MgHfO3 (Cmcm)

This crystal was derived from SrHfO3 (I4/mcm) by relaxing it anew from a structure of space group Cmcm, then replacing Sr by Mg.

PBE: plane-wave DFT (VASP), gave the structure
PBE0@PBE: hybrid DFT (GPAW), at the PBE geometry
MACE-MPA-0+D3(BJ): machine-learned potential, relaxed for itself

Computing times, on virtual CPUs of a shared server
Method | k-points | One run
PBE (VASP) | 4×4×3 | not given
PBE0@PBE (GPAW) | 2×2×2 | 4 min on 4 CPUs
MACE-MPA-0+D3(BJ) | n/a | under 1 s on 1 CPU
One run is the wall time to compute the 20-atom cell from scratch, at fixed geometry with those k-points, plus any analysis of its bands, orbitals and charges, which differs between methods.

A machine-learned potential finds that this structure, once disturbed, distorts and gains at least 101 meV per atom.

The crystal is orthorhombic (Cmcm). Its primitive cell in POSCAR format:
MgHfO3
1.0
3.9215 -3.891 0
3.9215 3.891 0
0 0 7.8092
O Mg Hf
12 4 4
Direct
0.9383 0.3978 0.75
0.0617 0.6022 0.25
0.3978 0.9383 0.25
0.6022 0.0617 0.75
0.1702 0.8298 0.5685
0.8298 0.1702 0.0685
0.8298 0.1702 0.4315
0.1702 0.8298 0.9315
0.3356 0.3356 0
0.6644 0.6644 0.5
0.6644 0.6644 0
0.3356 0.3356 0.5
0.981 0.019 0.75
0.019 0.981 0.25
0.5466 0.4534 0.75
0.4534 0.5466 0.25
0.5 0 0
0.5 0 0.5
0 0.5 0
0 0.5 0.5

Property | Method and value
Band gap (eV) | PBE gives 3.04, PBE0@PBE gives 5.34
Formation energy (eV/atom) | PBE gives −3.066, MACE-MPA-0+D3(BJ) gives −3.265
Volume per atom (Å³) | PBE gives 11.92, MACE-MPA-0+D3(BJ) gives 11.76
Harmonic-mean electron mass (m_e) | PBE gives 0.385
Harmonic-mean hole mass (m_e) | PBE gives 1.02

In PBE the gap is direct in this ordered cell; the valence edge is mainly O p; the conduction edge is mainly O s and Mg s.

At 0 K, PBE finds it unstable, with imaginary vibration at the zone centre (down to 211i cm⁻¹).